Crystal record: Cu2GeSSe2 (Imm2)

The starting structure is a calculated one, made by putting other elements into a structure from the Materials Project or the Crystallography Open Database and relaxing it with the learned potential PET-OMat.

Method
Our DFT code relaxed the cell in PBEsol, with our DFT code's soft PAW datasets, plane waves to 420 eV, Gaussian smearing of 0.1 eV. That geometry also served for the hybrid HSE06 (our DFT code). A copy was also relaxed with the machine-learned potential PET-MAD-S 1.6.

Computing times, on virtual CPUs of a shared Intel Xeon server
Method | k-points | One run
PBEsol (our DFT code) | 10×10×10 | 2.6 min on 1 CPU
r2SCAN (VASP) | 10×10×10 | not given
mBEEF (VASP) | 10×10×10 | not given
HSE06 (our DFT code) | 10×10×10 | 6.1 min on 16 CPUs
PET-MAD-S 1.6 | n/a | under 1 s on 1 CPU
One run is the wall time to compute the 6-atom cell from scratch, at fixed geometry with those k-points, plus any analysis of its bands, orbitals and charges, which differs between methods.

The formation energy's elemental references include the S8 molecule. HSE06 tends to make a metal's bands too wide and its moments too large, so a GGA is often nearer to measurement. The density of states is a broadened average over interpolated bands, and can be 20% or more from the value at the Fermi level itself.

Properties
Formation energy (eV/atom): PBEsol gives −0.260, PET-MAD-S 1.6 gives −0.320
Volume per atom (Å³): PBEsol gives 20.06, PET-MAD-S 1.6 gives 20.49
Bulk modulus (GPa): PBEsol gives 75, PET-MAD-S 1.6 gives 69
Density of states at E_F (states/eV per atom): PBEsol gives 0.18, HSE06 gives 0.06
Shear modulus (GPa): PBEsol gives 29, PET-MAD-S 1.6 gives 27
Debye temperature from elasticity (K): PBEsol gives 285, PET-MAD-S 1.6 gives 277
Highest phonon at Γ (cm⁻¹): PBEsol gives 295, PET-MAD-S 1.6 gives 299

It has no band gap in PBEsol, and the states at the Fermi level are mainly Se p and Cu d. It has none in HSE06 either.

Stability
At 0 K, PBEsol finds no imaginary vibration at the zone centre.

Structure
The crystal is orthorhombic, Imm2 (No. 44), with a = 3.907 Å, b = 11.509 Å, c = 5.354 Å. Its sites are S 2b (0, 1/2, 0.244); Cu 4d (0, 0.3425, 0.000); Ge 2a (0, 0, 0.002); Se 4d (0, 0.1713, 0.252).